Relaxed structures: SnSi3C2Ge2

In SnSi3C2Ge2, one C atom in 8 (next to 4 Si) was replaced by B or P. All runs used one cell of 32 atoms, in which the atoms and the lattice relaxed.

SnSi3C2Ge2 (Pmm2), relaxed in PBEsol (VASP):
{"group": "Pmm2", "cell": {"a": 3.161, "b": 3.8, "c": 10.842}, "sites": [["C", "1a", 0, 0, 0.1485], ["C", "1a", 0, 0, 0.6103], ["Ge", "1d", 0.5, 0.5, 0.3732], ["Ge", "1d", 0.5, 0.5, 0.8349], ["Si", "1b", 0, 0.5, 0.5437], ["Si", "1c", 0.5, 0, 0.2438], ["Si", "1c", 0.5, 0, 0.7051], ["Sn", "1b", 0, 0.5, 0.0406]]}

B substituting for C (next to 4 Si) in SnSi3C2Ge2 (Pmm2), 1 in 8, relaxed in PBEsol (VASP):
{"group": "Fmm2", "cell": {"a": 7.495, "b": 12.839, "c": 21.912}, "sites": [["B", "4a", 0, 0, 0.9434], ["C", "4a", 0, 0, 0.1761], ["C", "4a", 0, 0, 0.4441], ["C", "4a", 0, 0, 0.6761], ["C", "8c", 0, 0.2468, 0.4442], ["C", "8c", 0, 0.2493, 0.1746], ["Ge", "16e", 0.2484, 0.1263, 0.5639], ["Ge", "16e", 0.2496, 0.1317, 0.3304], ["Si", "8b", 0.25, 0.25, 0.4798], ["Si", "8c", 0, 0.124, 0.1285], ["Si", "8c", 0, 0.124, 0.3967], ["Si", "8c", 0, 0.1253, 0.6292], ["Si", "8c", 0, 0.1307, 0.8954], ["Si", "8d", 0.2449, 0, 0.4826], ["Sn", "8b", 0.25, 0.25, 0.2282], ["Sn", "8d", 0.2495, 0, 0.7323]]}

P substituting for C (next to 4 Si) in SnSi3C2Ge2 (Pmm2), 1 in 8, relaxed in PBEsol (VASP) (doubtful):
{"group": "Fmm2", "cell": {"a": 7.666, "b": 12.901, "c": 21.932}, "sites": [["C", "4a", 0, 0, 0.1662], ["C", "4a", 0, 0, 0.4477], ["C", "4a", 0, 0, 0.6666], ["C", "8c", 0, 0.245, 0.4428], ["C", "8c", 0, 0.2486, 0.1791], ["Ge", "16e", 0.2476, 0.1377, 0.5641], ["Ge", "16e", 0.2477, 0.1034, 0.333], ["P", "4a", 0, 0, 0.9529], ["Si", "8b", 0.25, 0.25, 0.4739], ["Si", "8c", 0, 0.1213, 0.3979], ["Si", "8c", 0, 0.1292, 0.1271], ["Si", "8c", 0, 0.1315, 0.6287], ["Si", "8c", 0, 0.1396, 0.8911], ["Si", "8d", 0.2158, 0, 0.4918], ["Sn", "8b", 0.25, 0.25, 0.2369], ["Sn", "8d", 0.2495, 0, 0.2197]]}
